Relaxed structures: CuGaO2

The Cu and Ga atoms of CuGaO2 were arranged in different patterns on the sites that they share. All patterns used one cell of 16 atoms with 8 of these sites, and the atoms and the lattice relaxed.

CuGaO2 (Fdd2), relaxed in PBEsol (VASP):
{"group": "Fdd2", "cell": {"a": 6.529, "b": 6.531, "c": 8.75}, "sites": [["Cu", "8a", 0, 0, 0.9994], ["Ga", "8a", 0, 0, 0.5002], ["O", "16b", 0.0193, 0.2695, 0.8752]]}
